Relaxed structures from a DFT study of Sc on Mg's site in MgF2 (P42/mnm)

They can include metastable forms and reference structures, such as a clean host or a free molecule. Learned potentials proposed many of the starting structures, and made any amorphous part.

A periodic cell (F52Mg25Sc, charge -1), relaxed in HSE06:
78
Lattice="9.2388 0 -3.0447 0 4.6194 -9.1341 4.6194 9.2388 0" pbc="T T T"
Mg 6.962 6.886 -10.67
F 8.335 10.166 -10.657
F 10.149 12.943 -10.654
F 10.158 8.34 -10.634
Mg 11.52 11.525 -10.635
F 8.323 5.505 -10.399
Mg 4.639 9.235 -9.167
Mg 4.622 4.628 -9.136
F 6.003 6.03 -9.12
F 10.657 6.039 -9.103
F 1.494 6.06 -9.139
F 7.828 7.844 -9.121
F 3.239 7.85 -9.141
Mg 9.206 9.247 -9.127
F 6.075 10.562 -9.144
F 10.62 10.626 -9.121
F 7.908 12.431 -9.135
F 12.437 12.434 -9.1
Mg 9.234 4.618 -8.984
F 12.941 10.153 -7.708
F 5.54 3.722 -7.613
F 3.728 5.542 -7.595
Mg 6.924 6.928 -7.614
Mg 2.335 6.952 -7.594
F 5.522 8.315 -7.631
F 10.143 8.331 -7.617
F 3.699 10.14 -7.644
F 8.319 10.156 -7.6
Mg 11.531 11.543 -7.603
Mg 6.902 11.587 -7.638
F 8.322 5.534 -7.518
F 0.923 3.731 -7.34
Mg 4.632 9.251 -6.154
F 3.255 3.205 -6.09
F 7.829 3.222 -6.095
Mg 4.636 4.61 -6.091
F 6.027 6.014 -6.089
F 10.635 6.003 -6.104
F 3.234 7.848 -6.087
F 7.842 7.837 -6.1
Mg 9.233 9.241 -6.1
F 6.043 10.627 -6.097
F 10.617 10.644 -6.102
Mg 9.238 4.6 -6.038
F 12.948 10.122 -4.837
F 5.546 8.318 -4.671
Mg 2.338 2.309 -4.59
Mg 6.967 2.264 -4.558
F 5.552 3.693 -4.59
F 3.727 5.52 -4.575
F 8.345 5.531 -4.559
Mg 2.315 6.926 -4.573
Mg 6.945 6.923 -4.574
Mg 11.536 6.899 -4.599
F 10.143 8.309 -4.597
F 8.333 10.13 -4.576
F 0.928 3.7 -4.484
F 10.171 3.709 -4.549
Mg 4.631 9.239 -3.205
F 1.43 1.42 -3.094
F 5.979 1.409 -3.057
F 3.25 3.224 -3.072
Mg 4.663 4.604 -3.064
F 6.044 6.003 -3.07
F 10.631 5.999 -3.053
F 3.21 7.815 -3.089
F 7.871 7.818 -3.07
F 12.375 7.79 -3.053
Mg 9.25 9.222 -3.055
F 7.807 3.269 -3.048
Mg 9.232 4.613 -3.025
F 5.551 8.344 -1.808
Mg 2.35 2.324 -1.558
F 3.712 5.509 -1.558
F 3.726 0.91 -1.539
F 5.535 3.679 -1.539
Mg 6.908 6.963 -1.518
Sc 4.638 9.221 -0.012

A periodic cell (F52Mg25Sc, charge +1), relaxed in DD-RSH-CAM:
78
Lattice="9.2388 0 -3.0447 0 4.6194 -9.1341 4.6194 9.2388 0" pbc="T T T"
F 10.16 8.317 -10.658
F 10.142 12.945 -10.656
F 8.335 5.521 -10.629
Mg 6.88 6.974 -10.643
F 8.351 10.109 -10.646
Mg 11.499 11.504 -10.623
Mg 4.629 4.624 -9.135
F 1.423 6.035 -9.136
F 6.026 6.032 -9.139
F 10.644 6.019 -9.15
F 3.221 7.839 -9.138
F 7.835 7.817 -9.138
Mg 9.254 9.201 -9.123
Mg 4.617 9.257 -9.14
F 10.636 10.628 -9.114
F 6.013 10.687 -9.137
F 7.809 12.467 -9.139
F 12.45 12.459 -9.148
Mg 9.24 4.617 -9.038
F 0.908 3.715 -7.586
F 5.516 3.717 -7.614
F 3.71 5.531 -7.623
F 8.327 5.516 -7.583
Mg 6.925 6.934 -7.603
Mg 2.364 6.97 -7.583
F 10.152 8.318 -7.603
F 5.527 8.352 -7.631
F 8.352 10.117 -7.615
F 3.71 10.156 -7.622
F 12.961 10.158 -7.64
Mg 6.988 11.506 -7.603
Mg 11.539 11.553 -7.608
F 3.215 3.215 -6.097
F 7.825 3.205 -6.079
Mg 4.614 4.633 -6.096
Mg 9.229 4.605 -6.063
F 6.022 6.031 -6.092
F 10.636 6.009 -6.104
F 3.227 7.849 -6.074
F 7.841 7.826 -6.086
Mg 9.248 9.224 -6.082
Mg 4.634 9.252 -6.115
F 10.648 10.642 -6.081
F 6.038 10.653 -6.099
Mg 2.324 2.305 -4.57
Mg 6.875 2.352 -4.575
F 5.511 3.74 -4.563
F 10.154 3.702 -4.556
F 3.711 5.539 -4.576
Mg 2.312 6.929 -4.567
Mg 6.938 6.923 -4.575
Mg 11.499 6.887 -4.595
F 5.536 8.341 -4.596
F 10.153 8.326 -4.555
F 8.347 10.141 -4.564
F 12.955 10.142 -4.593
F 0.902 3.699 -4.538
F 8.336 5.505 -4.547
F 3.226 3.229 -3.064
Mg 4.609 4.656 -3.055
Mg 4.623 9.24 -3.14
F 1.413 1.398 -3.03
F 6.055 1.39 -3.039
F 7.85 3.17 -3.041
Mg 9.246 4.6 -3.038
F 6.028 6.04 -3.04
F 10.642 6.018 -3.041
F 3.219 7.838 -3.028
F 7.837 7.825 -3.04
F 12.439 7.823 -3.041
Mg 9.234 9.234 -3.044
Mg 2.364 2.353 -1.555
F 3.721 0.912 -1.522
F 5.512 3.748 -1.532
F 3.703 5.54 -1.52
Mg 6.983 6.883 -1.535
F 5.527 8.337 -1.548
Sc 0.003 0.001 0

A periodic cell (F52Mg25Sc, net moment 1 μB), relaxed in DD-RSH-CAM:
78
Lattice="9.2388 0 -3.0447 0 4.6194 -9.1341 4.6194 9.2388 0" pbc="T T T"
F 8.334 10.127 -10.65
Mg 6.914 6.937 -10.637
F 10.147 8.332 -10.646
Mg 11.508 11.511 -10.636
F 10.132 12.945 -10.647
F 8.295 5.561 -10.474
Sc 0.002 4.619 -9.133
Mg 4.615 4.628 -9.132
Mg 9.238 4.618 -9.058
F 5.994 6.048 -9.117
F 10.661 6.04 -9.125
F 1.487 6.097 -9.134
F 3.244 7.862 -9.135
F 7.81 7.854 -9.117
Mg 9.231 9.223 -9.124
Mg 4.632 9.26 -9.141
F 10.625 10.63 -9.124
F 6.018 10.677 -9.136
F 12.431 12.44 -9.129
F 7.814 12.47 -9.136
F 12.956 10.15 -7.652
F 5.513 3.719 -7.619
F 3.719 5.531 -7.604
F 8.33 5.527 -7.572
Mg 6.925 6.933 -7.605
Mg 2.351 6.967 -7.591
F 10.139 8.33 -7.607
F 5.529 8.351 -7.62
F 3.714 10.146 -7.616
F 8.334 10.137 -7.613
Mg 6.95 11.544 -7.595
Mg 11.537 11.549 -7.613
F 0.946 3.678 -7.429
F 3.247 3.197 -6.073
F 7.806 3.233 -6.101
Mg 4.625 4.62 -6.089
Mg 9.229 4.607 -6.069
F 6.026 6.026 -6.09
F 10.635 6.009 -6.098
F 3.228 7.849 -6.08
F 7.837 7.831 -6.088
Mg 9.238 9.238 -6.089
Mg 4.635 9.251 -6.109
F 6.057 10.624 -6.077
F 10.616 10.66 -6.105
F 12.917 10.179 -4.749
Mg 2.325 2.309 -4.565
Mg 6.913 2.313 -4.584
F 5.529 3.72 -4.565
F 10.149 3.711 -4.562
F 3.724 5.527 -4.571
F 8.335 5.506 -4.558
Mg 2.312 6.929 -4.567
Mg 6.938 6.925 -4.573
Mg 11.512 6.891 -4.586
F 5.533 8.331 -4.606
F 10.144 8.327 -4.574
F 8.35 10.138 -4.559
F 0.907 3.707 -4.526
F 3.238 3.227 -3.054
Mg 4.632 4.634 -3.054
F 6.053 6.004 -3.061
F 3.202 7.817 -3.053
F 7.868 7.809 -3.061
Mg 4.625 9.239 -3.12
F 1.432 1.417 -3.049
F 6.048 1.387 -3.042
F 7.845 3.181 -3.042
Mg 9.23 4.598 -3.037
F 10.619 5.995 -3.043
F 12.376 7.761 -3.044
Mg 9.248 9.229 -3.046
F 5.568 8.297 -1.704
F 3.731 0.912 -1.531
Mg 2.355 2.346 -1.542
F 5.529 3.731 -1.528
F 3.716 5.525 -1.532
Mg 6.949 6.921 -1.541

A periodic cell (F52Mg25Sc, charge -1), relaxed in DD-RSH-CAM:
78
Lattice="9.2388 0 -3.0447 0 4.6194 -9.1341 4.6194 9.2388 0" pbc="T T T"
Mg 6.943 6.897 -10.658
F 10.149 8.334 -10.651
F 8.363 10.114 -10.707
Mg 11.527 11.53 -10.651
F 10.218 12.998 -10.704
F 8.326 5.52 -10.57
F 1.477 6.04 -9.153
F 3.216 7.838 -9.155
Mg 4.662 9.192 -9.17
F 6.286 10.189 -9.154
Mg 4.665 4.598 -9.14
F 6.033 6.016 -9.116
F 10.618 6.101 -9.098
F 7.837 7.795 -9.114
Mg 9.169 9.28 -9.129
F 10.641 10.635 -9.14
F 8.233 12.246 -9.142
F 12.391 12.48 -9.109
Sc 4.903 13.565 -9.138
Mg 9.149 4.716 -9.004
Mg 6.866 11.599 -7.75
F 3.713 10.135 -7.657
F 12.915 10.19 -7.718
F 5.588 3.783 -7.566
F 3.724 5.533 -7.616
Mg 6.899 6.947 -7.579
Mg 2.323 6.952 -7.602
Mg 11.534 6.954 -7.617
F 5.455 8.251 -7.598
F 10.126 8.344 -7.61
F 8.354 10.126 -7.558
Mg 11.505 11.569 -7.616
F 8.29 5.554 -7.506
F 0.901 3.802 -7.214
Mg 4.625 9.259 -6.153
F 3.244 3.219 -6.107
F 7.839 3.203 -6.087
Mg 4.614 4.625 -6.087
F 10.634 6.022 -6.089
F 7.814 7.836 -6.06
F 3.209 7.854 -6.092
Mg 9.222 9.245 -6.085
F 6.025 10.646 -6.125
F 10.647 10.643 -6.097
Mg 9.23 4.613 -6.036
F 6.01 6.04 -6.046
F 12.954 10.143 -4.678
Mg 2.304 2.347 -4.638
Mg 6.945 2.283 -4.571
F 5.536 3.712 -4.576
F 3.708 5.532 -4.57
F 8.328 5.514 -4.551
Mg 11.538 6.909 -4.595
F 10.139 8.326 -4.583
F 5.495 8.37 -4.645
F 8.336 10.151 -4.559
F 10.156 3.715 -4.549
F 0.878 3.763 -4.506
Mg 6.911 6.95 -4.517
Mg 4.548 9.342 -3.194
F 6.04 1.386 -3.067
F 1.388 1.494 -3.119
F 3.216 3.233 -3.086
F 7.843 3.183 -3.051
Mg 4.641 4.616 -3.063
F 10.648 6.011 -3.063
F 12.423 7.782 -3.066
F 3.163 7.857 -3.083
Mg 9.24 9.226 -3.054
Mg 9.233 4.609 -3.032
F 6.024 6.011 -3.037
F 7.862 7.822 -3.042
F 5.53 8.424 -1.939
Mg 2.342 2.322 -1.572
F 5.477 3.611 -1.586
F 3.735 0.904 -1.533
F 3.721 5.501 -1.544
Mg 6.869 6.973 -1.403

A periodic cell (F52Mg25Sc, charge -1), relaxed in HSE06:
78
Lattice="9.2388 0 -3.0447 0 4.6194 -9.1341 4.6194 9.2388 0" pbc="T T T"
Mg 6.939 6.893 -10.659
F 8.369 10.163 -10.7
F 10.145 8.333 -10.643
Mg 11.512 11.528 -10.648
F 10.141 12.95 -10.64
F 8.324 5.509 -10.55
Mg 4.648 9.259 -9.166
Mg 4.617 4.628 -9.133
F 1.478 6.035 -9.145
F 6.013 6.017 -9.123
F 10.612 6.107 -9.088
F 3.228 7.85 -9.147
F 7.842 7.811 -9.122
Mg 9.183 9.264 -9.129
F 6.329 10.241 -9.149
F 10.617 10.641 -9.126
F 7.94 12.416 -9.137
F 12.446 12.464 -9.124
Sc 4.775 13.617 -9.133
Mg 9.207 4.685 -9.031
F 12.923 10.169 -7.691
Mg 6.858 11.548 -7.689
F 5.555 3.744 -7.607
F 3.714 5.542 -7.599
Mg 6.903 6.937 -7.6
Mg 2.319 6.952 -7.598
Mg 11.551 6.955 -7.607
F 5.471 8.268 -7.609
F 10.141 8.35 -7.608
F 3.665 10.121 -7.63
F 8.36 10.175 -7.571
Mg 11.525 11.56 -7.617
F 8.297 5.541 -7.533
F 1.074 3.855 -7.282
F 3.282 3.178 -6.098
F 7.84 3.212 -6.095
Mg 4.62 4.608 -6.09
Mg 9.237 4.608 -6.054
F 6.016 6.014 -6.07
F 10.625 6.024 -6.101
F 7.824 7.845 -6.09
F 3.223 7.851 -6.08
Mg 4.618 9.25 -6.142
Mg 9.225 9.253 -6.089
F 6.024 10.631 -6.102
F 10.641 10.641 -6.093
F 12.961 10.129 -4.692
Mg 2.323 2.334 -4.615
Mg 6.953 2.273 -4.568
F 5.554 3.696 -4.576
F 10.157 3.704 -4.557
F 3.706 5.524 -4.577
F 8.32 5.508 -4.566
Mg 6.931 6.935 -4.552
Mg 11.532 6.909 -4.589
F 5.526 8.34 -4.639
F 10.125 8.31 -4.607
F 8.328 10.14 -4.551
F 0.914 3.744 -4.521
Mg 4.609 9.303 -3.169
F 6.039 1.361 -3.06
F 1.383 1.49 -3.114
F 3.232 3.225 -3.082
Mg 4.636 4.607 -3.064
F 6.024 6 -3.061
F 10.631 5.991 -3.065
F 3.222 7.846 -3.061
F 7.894 7.783 -3.062
F 12.246 7.905 -3.052
F 7.853 3.187 -3.046
Mg 9.235 4.604 -3.038
Mg 9.247 9.205 -3.05
F 5.704 8.475 -1.867
Mg 2.337 2.321 -1.559
F 5.495 3.629 -1.572
F 3.678 5.49 -1.567
F 3.724 0.916 -1.544
Mg 6.868 6.923 -1.471
